Relaxed structures: Al3BiAsSb

Films of Al3BiAsSb with (11-20) faces were cut to different thicknesses. Each has the bulk's composition, and bare surfaces. Indices refer to the conventional cell of the ordered crystal (P3m1). The in-plane lattice was held at the bulk's, and all atoms relaxed.

The (11-20) surface of Al3BiAsSb (P3m1), 4.3 Å film, relaxed in r2SCAN (VASP):
12
Lattice="10.5455 0 0 0 7.4318 0 0 0 15.1448" pbc="T T F"
Bi 2.467 3.573 6.033
Sb 6.051 0.97 6.17
As 9.509 6.008 6.537
Al 3.66 1.428 7.271
Al 0.058 3.966 7.296
Al 7.254 6.351 7.361
Al 0.058 0.251 7.848
Al 7.254 2.635 7.784
Al 3.66 5.144 7.874
As 9.509 2.292 8.608
Sb 6.051 4.685 8.975
Bi 2.467 7.289 9.112

The (11-20) surface of Al3BiAsSb (P3m1), 4.3 Å film, relaxed in PBEsol (GPAW):
12
Lattice="10.5229 0 0 0 7.417 0 0 0 15.1448" pbc="T T F"
Bi 2.455 3.541 6.026
Sb 6.031 0.967 6.17
As 9.485 5.995 6.493
Al 3.665 1.432 7.305
Al 0.062 3.964 7.315
Al 7.24 6.352 7.377
Al 0.062 0.255 7.83
Al 7.24 2.644 7.768
Al 3.665 5.14 7.839
As 9.485 2.287 8.652
Sb 6.031 4.675 8.975
Bi 2.455 7.25 9.119

The (11-20) surface of Al3BiAsSb (P3m1), 6.4 Å film, relaxed in r2SCAN (VASP):
18
Lattice="10.5455 0 0 0 7.4318 0 0 0 17.2896" pbc="T T F"
Bi 2.549 3.793 6.072
Sb 6.299 1.286 6.202
As 9.636 6.142 6.484
Al 3.715 1.453 6.851
Al 10.527 3.918 7.03
Al 7.271 6.378 6.955
Al 7.042 2.236 8.645
As 9.55 2.296 8.645
Al 3.311 4.62 8.645
Sb 6.027 4.731 8.645
Al 10.238 7.243 8.645
Bi 2.473 7.252 8.645
Al 10.527 3.918 10.26
Al 7.271 6.378 10.334
Al 3.715 1.453 10.439
As 9.636 6.142 10.806
Sb 6.299 1.286 11.087
Bi 2.549 3.793 11.217

The (11-20) surface of Al3BiAsSb (P3m1), 6.4 Å film, relaxed in PBEsol (GPAW):
18
Lattice="10.5229 0 0 0 7.417 0 0 0 17.2896" pbc="T T F"
Bi 2.551 3.792 6.07
Sb 6.287 1.292 6.208
As 9.618 6.144 6.461
Al 3.717 1.463 6.892
Al 7.25 6.378 6.992
Al 10.516 3.923 7.052
Al 7.019 2.208 8.645
As 9.529 2.28 8.645
Al 3.297 4.575 8.645
Sb 6.007 4.701 8.645
Bi 2.455 7.213 8.645
Al 10.196 7.209 8.645
Al 10.516 3.923 10.238
Al 7.25 6.378 10.298
Al 3.717 1.463 10.397
As 9.618 6.144 10.828
Sb 6.287 1.292 11.081
Bi 2.551 3.792 11.22

The (11-20) surface of Al3BiAsSb (P3m1), 8.6 Å film, relaxed in r2SCAN (VASP):
24
Lattice="10.5455 0 0 0 7.4318 0 0 0 19.4344" pbc="T T F"
Bi 2.526 3.779 5.982
Sb 6.281 1.275 6.141
As 9.672 6.161 6.554
Al 3.731 1.523 6.922
Al 7.322 6.445 7.048
Al 0.048 3.965 7.178
Al 3.435 4.754 8.409
Al 7.065 2.317 8.493
Al 10.293 7.331 8.627
As 9.554 2.35 8.721
Sb 6.11 4.806 8.701
Bi 2.508 7.315 8.701
Sb 6.11 1.09 10.734
Bi 2.508 3.599 10.734
As 9.554 6.066 10.713
Al 10.293 3.615 10.807
Al 7.065 6.033 10.941
Al 3.435 1.039 11.026
Al 0.048 0.249 12.256
Al 7.322 2.729 12.387
Al 3.731 5.239 12.512
As 9.672 2.445 12.88
Sb 6.281 4.991 13.293
Bi 2.526 0.063 13.452

The (11-20) surface of Al3BiAsSb (P3m1), 8.6 Å film, relaxed in PBEsol (GPAW):
24
Lattice="10.5229 0 0 0 7.417 0 0 0 19.4344" pbc="T T F"
Bi 2.522 3.764 5.97
Sb 6.259 1.271 6.144
As 9.66 6.162 6.534
Al 3.736 1.539 6.984
Al 7.31 6.452 7.101
Al 0.072 3.978 7.223
Al 3.43 4.73 8.387
Al 7.035 2.304 8.484
Al 10.262 7.309 8.63
As 9.524 2.337 8.729
Sb 6.092 4.789 8.721
Bi 2.498 7.285 8.731
Sb 6.092 1.08 10.713
Bi 2.498 3.576 10.703
As 9.524 6.045 10.705
Al 10.262 3.6 10.804
Al 7.035 6.013 10.95
Al 3.43 1.022 11.048
Al 0.072 0.269 12.211
Al 7.31 2.744 12.334
Al 3.736 5.248 12.451
As 9.66 2.454 12.9
Sb 6.259 4.979 13.29
Bi 2.522 0.055 13.465
